Relaxed structures: Fe8CoNi

In Fe8CoNi, every Co atom was replaced by Mn, Ru, Ir or Pt. Each began in the structure of Fe8CoNi, and the atoms and the lattice relaxed within its symmetry.

Fe8CoNi (P3m1), spin-polarized, relaxed in r2SCAN (VASP):
{"group": "P3m1", "cell": {"a": 2.522, "c": 21.499}, "sites": [["Co", "1a", 0, 0, 0.9451], ["Fe", "1a", 0, 0, 0.1452], ["Fe", "1a", 0, 0, 0.3493], ["Fe", "1a", 0, 0, 0.5537], ["Fe", "1a", 0, 0, 0.7568], ["Fe", "1c", "2/3", "1/3", 0.0438], ["Fe", "1c", "2/3", "1/3", 0.2472], ["Fe", "1c", "2/3", "1/3", 0.4516], ["Fe", "1c", "2/3", "1/3", 0.6557], ["Ni", "1c", "2/3", "1/3", 0.8518]]}

Fe8MnNi (P3m1), spin-polarized, relaxed in PBEsol (VASP):
{"group": "P3m1", "cell": {"a": 2.433, "c": 19.354}, "sites": [["Fe", "1a", 0, 0, 0.1523], ["Fe", "1a", 0, 0, 0.3499], ["Fe", "1a", 0, 0, 0.5485], ["Fe", "1a", 0, 0, 0.7455], ["Fe", "1c", "2/3", "1/3", 0.0518], ["Fe", "1c", "2/3", "1/3", 0.2513], ["Fe", "1c", "2/3", "1/3", 0.449], ["Fe", "1c", "2/3", "1/3", 0.6475], ["Mn", "1a", 0, 0, 0.9541], ["Ni", "1c", "2/3", "1/3", 0.8501]]}

Fe8RuNi (P3m1), spin-polarized, relaxed in PBEsol (VASP):
{"group": "P3m1", "cell": {"a": 2.475, "c": 19.461}, "sites": [["Fe", "1a", 0, 0, 0.1558], ["Fe", "1a", 0, 0, 0.3515], ["Fe", "1a", 0, 0, 0.5471], ["Fe", "1a", 0, 0, 0.7413], ["Fe", "1c", "2/3", "1/3", 0.0586], ["Fe", "1c", "2/3", "1/3", 0.2541], ["Fe", "1c", "2/3", "1/3", 0.4489], ["Fe", "1c", "2/3", "1/3", 0.6448], ["Ni", "1c", "2/3", "1/3", 0.8435], ["Ru", "1a", 0, 0, 0.9544]]}

Fe8PtNi (P3m1), spin-polarized, relaxed in PBEsol (VASP):
{"group": "P3m1", "cell": {"a": 2.546, "c": 21.199}, "sites": [["Fe", "1a", 0, 0, 0.1522], ["Fe", "1a", 0, 0, 0.3515], ["Fe", "1a", 0, 0, 0.5506], ["Fe", "1a", 0, 0, 0.75], ["Fe", "1c", "2/3", "1/3", 0.0523], ["Fe", "1c", "2/3", "1/3", 0.2519], ["Fe", "1c", "2/3", "1/3", 0.4511], ["Fe", "1c", "2/3", "1/3", 0.6502], ["Ni", "1c", "2/3", "1/3", 0.8423], ["Pt", "1a", 0, 0, 0.9478]]}
